Relaxed structures: Mg3Cd3S4Se2

In Mg3Cd3S4Se2, every Cd atom was replaced by Zn or Hg. Each began in the structure of Mg3Cd3S4Se2, and the atoms and the lattice relaxed within its symmetry.

Mg3Cd3S4Se2 (P4mm), relaxed in PBEsol (our DFT code):
{"group": "P4mm", "cell": {"a": 3.81, "c": 16.159}, "sites": [["Cd", "1a", 0, 0, 0.3388], ["Cd", "1a", 0, 0, 0.9981], ["Cd", "1b", 0.5, 0.5, 0.5022], ["Mg", "1a", 0, 0, 0.6625], ["Mg", "1b", 0.5, 0.5, 0.1652], ["Mg", "1b", 0.5, 0.5, 0.8321], ["S", "1a", 0, 0, 0.504], ["S", "1b", 0.5, 0.5, 0.3341], ["S", "1b", 0.5, 0.5, 0.668], ["S", "1b", 0.5, 0.5, 0.9986], ["Se", "1a", 0, 0, 0.1679], ["Se", "1a", 0, 0, 0.8286]]}

Mg3Cd3S4Se2 (P4mm), relaxed in BEEF-vdW (VASP):
{"group": "P4mm", "cell": {"a": 3.886, "c": 16.472}, "sites": [["Cd", "1a", 0, 0, 0.3392], ["Cd", "1a", 0, 0, 0.9973], ["Cd", "1b", 0.5, 0.5, 0.5029], ["Mg", "1a", 0, 0, 0.6634], ["Mg", "1b", 0.5, 0.5, 0.1638], ["Mg", "1b", 0.5, 0.5, 0.8309], ["S", "1a", 0, 0, 0.5066], ["S", "1b", 0.5, 0.5, 0.3332], ["S", "1b", 0.5, 0.5, 0.6694], ["S", "1b", 0.5, 0.5, 0.998], ["Se", "1a", 0, 0, 0.1675], ["Se", "1a", 0, 0, 0.8277]]}

Mg3Zn3S4Se2 (P4mm), unstable to distortion according to a learned potential, relaxed in PBEsol (our DFT code):
{"group": "P4mm", "cell": {"a": 3.694, "c": 15.45}, "sites": [["Mg", "1a", 0, 0, 0.6573], ["Mg", "1b", 0.5, 0.5, 0.1694], ["Mg", "1b", 0.5, 0.5, 0.8341], ["S", "1a", 0, 0, 0.4948], ["S", "1b", 0.5, 0.5, 0.0016], ["S", "1b", 0.5, 0.5, 0.3398], ["S", "1b", 0.5, 0.5, 0.659], ["Se", "1a", 0, 0, 0.1705], ["Se", "1a", 0, 0, 0.8339], ["Zn", "1a", 0, 0, 0.0021], ["Zn", "1a", 0, 0, 0.3402], ["Zn", "1b", 0.5, 0.5, 0.4972]]}

Mg3Zn3S4Se2 (P4mm), unstable to distortion according to a learned potential, relaxed in BEEF-vdW (VASP):
{"group": "P4mm", "cell": {"a": 3.768, "c": 15.704}, "sites": [["Mg", "1a", 0, 0, 0.6573], ["Mg", "1b", 0.5, 0.5, 0.1686], ["Mg", "1b", 0.5, 0.5, 0.8348], ["S", "1a", 0, 0, 0.4962], ["S", "1b", 0.5, 0.5, 0.0012], ["S", "1b", 0.5, 0.5, 0.3393], ["S", "1b", 0.5, 0.5, 0.6602], ["Se", "1a", 0, 0, 0.1701], ["Se", "1a", 0, 0, 0.8326], ["Zn", "1a", 0, 0, 0.001], ["Zn", "1a", 0, 0, 0.3411], ["Zn", "1b", 0.5, 0.5, 0.4976]]}

Mg3Hg3S4Se2 (P4mm), unstable to distortion according to a learned potential, relaxed in PBEsol (our DFT code):
{"group": "P4mm", "cell": {"a": 3.803, "c": 16.576}, "sites": [["Hg", "1a", 0, 0, 0.3356], ["Hg", "1a", 0, 0, 0.9975], ["Hg", "1b", 0.5, 0.5, 0.5052], ["Mg", "1a", 0, 0, 0.6648], ["Mg", "1b", 0.5, 0.5, 0.164], ["Mg", "1b", 0.5, 0.5, 0.8313], ["S", "1a", 0, 0, 0.5079], ["S", "1b", 0.5, 0.5, 0.3308], ["S", "1b", 0.5, 0.5, 0.6719], ["S", "1b", 0.5, 0.5, 0.9978], ["Se", "1a", 0, 0, 0.1651], ["Se", "1a", 0, 0, 0.828]]}

Mg3Hg3S4Se2 (P4mm), unstable to distortion according to a learned potential, relaxed in BEEF-vdW (VASP):
{"group": "P4mm", "cell": {"a": 3.894, "c": 17.019}, "sites": [["Hg", "1a", 0, 0, 0.3349], ["Hg", "1a", 0, 0, 0.9964], ["Hg", "1b", 0.5, 0.5, 0.5073], ["Mg", "1a", 0, 0, 0.6668], ["Mg", "1b", 0.5, 0.5, 0.1631], ["Mg", "1b", 0.5, 0.5, 0.83], ["S", "1a", 0, 0, 0.5131], ["S", "1b", 0.5, 0.5, 0.3264], ["S", "1b", 0.5, 0.5, 0.6751], ["S", "1b", 0.5, 0.5, 0.9964], ["Se", "1a", 0, 0, 0.1628], ["Se", "1a", 0, 0, 0.8276]]}

Mg3Zn3S4Se2 (P4mm), held on the lattice of Mg3Cd3S4Se2, relaxed in r2SCAN (our DFT code):
{"group": "P4mm", "cell": {"a": 3.838, "c": 16.281}, "sites": [["Mg", "1a", 0, 0, 0.6498], ["Mg", "1b", 0.5, 0.5, 0.1739], ["Mg", "1b", 0.5, 0.5, 0.8486], ["S", "1a", 0, 0, 0.4901], ["S", "1b", 0.5, 0.5, 0.0048], ["S", "1b", 0.5, 0.5, 0.3383], ["S", "1b", 0.5, 0.5, 0.6472], ["Se", "1a", 0, 0, 0.1684], ["Se", "1a", 0, 0, 0.8332], ["Zn", "1a", 0, 0, 0.0069], ["Zn", "1a", 0, 0, 0.3442], ["Zn", "1b", 0.5, 0.5, 0.4948]]}

Mg3Zn3S4Se2 (P4mm), held on the lattice of Mg3Cd3S4Se2, relaxed in PBEsol (our DFT code):
{"group": "P4mm", "cell": {"a": 3.811, "c": 16.152}, "sites": [["Mg", "1a", 0, 0, 0.6509], ["Mg", "1b", 0.5, 0.5, 0.1732], ["Mg", "1b", 0.5, 0.5, 0.8458], ["S", "1a", 0, 0, 0.4905], ["S", "1b", 0.5, 0.5, 0.0045], ["S", "1b", 0.5, 0.5, 0.3395], ["S", "1b", 0.5, 0.5, 0.6494], ["Se", "1a", 0, 0, 0.1691], ["Se", "1a", 0, 0, 0.8337], ["Zn", "1a", 0, 0, 0.0054], ["Zn", "1a", 0, 0, 0.3431], ["Zn", "1b", 0.5, 0.5, 0.495]]}

Mg3Zn3S4Se2 (P4mm), held on the lattice of Mg3Cd3S4Se2, relaxed in BEEF-vdW (VASP):
{"group": "P4mm", "cell": {"a": 3.887, "c": 16.467}, "sites": [["Mg", "1a", 0, 0, 0.6533], ["Mg", "1b", 0.5, 0.5, 0.1743], ["Mg", "1b", 0.5, 0.5, 0.8471], ["S", "1a", 0, 0, 0.4922], ["S", "1b", 0.5, 0.5, 0.0017], ["S", "1b", 0.5, 0.5, 0.3369], ["S", "1b", 0.5, 0.5, 0.6479], ["Se", "1a", 0, 0, 0.1658], ["Se", "1a", 0, 0, 0.8273], ["Zn", "1a", 0, 0, 0.0075], ["Zn", "1a", 0, 0, 0.3476], ["Zn", "1b", 0.5, 0.5, 0.4984]]}
